Relaxed structures: Cu2CdSnSe4

In Cu2CdSnSe4, one Sn atom in 4 was replaced by Ga or Sb. All runs used one cell of 32 atoms, in which the atoms and the lattice relaxed.

Ga substituting for Sn in Cu2CdSnSe4 (I-42m), 1 in 4, relaxed in r2SCAN (VASP) (doubtful: two programs disagree under PBEsol):
{"group": "I-4m2", "cell": {"a": 8.213, "c": 22.934}, "sites": [["Cd", "4e", 0, 0, 0.2511], ["Cd", "4f", 0, 0.5, 0.5023], ["Cu", "16j", 0.2449, 0.2485, 0.8772], ["Ga", "2a", 0, 0, 0], ["Se", "8i", 0, 0.2326, 0.9343], ["Se", "8i", 0, 0.2449, 0.4298], ["Se", "8i", 0, 0.2548, 0.1795], ["Se", "8i", 0, 0.2573, 0.6786], ["Sn", "2b", 0, 0, 0.5], ["Sn", "2c", 0, 0.5, 0.25], ["Sn", "2d", 0, 0.5, 0.75]]}

Ga substituting for Sn in Cu2CdSnSe4 (I-42m), 1 in 4, relaxed in PBEsol (Quantum ESPRESSO) (doubtful: two programs disagree under PBEsol):
{"group": "I-4m2", "cell": {"a": 8.141, "c": 22.799}, "sites": [["Cd", "4e", 0, 0, 0.2511], ["Cd", "4f", 0, 0.5, 0.502], ["Cu", "16j", 0.2452, 0.2487, 0.8769], ["Ga", "2a", 0, 0, 0], ["Se", "8i", 0, 0.2342, 0.9336], ["Se", "8i", 0, 0.2472, 0.4289], ["Se", "8i", 0, 0.2525, 0.1786], ["Se", "8i", 0, 0.2551, 0.6777], ["Sn", "2b", 0, 0, 0.5], ["Sn", "2c", 0, 0.5, 0.25], ["Sn", "2d", 0, 0.5, 0.75]]}

Sb substituting for Sn in Cu2CdSnSe4 (I-42m), 1 in 4, relaxed in r2SCAN (VASP):
{"group": "I-4m2", "cell": {"a": 8.296, "c": 23.029}, "sites": [["Cd", "4e", 0, 0, 0.2482], ["Cd", "4f", 0, 0.5, 0.5003], ["Cu", "16j", 0.2484, 0.2495, 0.6254], ["Sb", "2a", 0, 0, 0], ["Se", "8i", 0, 0.244, 0.43], ["Se", "8i", 0, 0.2513, 0.9269], ["Se", "8i", 0, 0.2539, 0.681], ["Se", "8i", 0, 0.2578, 0.1793], ["Sn", "2b", 0, 0, 0.5], ["Sn", "2c", 0, 0.5, 0.25], ["Sn", "2d", 0, 0.5, 0.75]]}

Sb substituting for Sn in Cu2CdSnSe4 (I-42m), 1 in 4, relaxed in PBEsol (Quantum ESPRESSO):
{"group": "I-4m2", "cell": {"a": 8.224, "c": 22.815}, "sites": [["Cd", "4e", 0, 0, 0.2486], ["Cd", "4f", 0, 0.5, 0.5001], ["Cu", "16j", 0.2488, 0.2492, 0.6254], ["Sb", "2a", 0, 0, 0], ["Se", "8i", 0, 0.2462, 0.4289], ["Se", "8i", 0, 0.2523, 0.6799], ["Se", "8i", 0, 0.2528, 0.9263], ["Se", "8i", 0, 0.2553, 0.1785], ["Sn", "2b", 0, 0, 0.5], ["Sn", "2c", 0, 0.5, 0.25], ["Sn", "2d", 0, 0.5, 0.75]]}
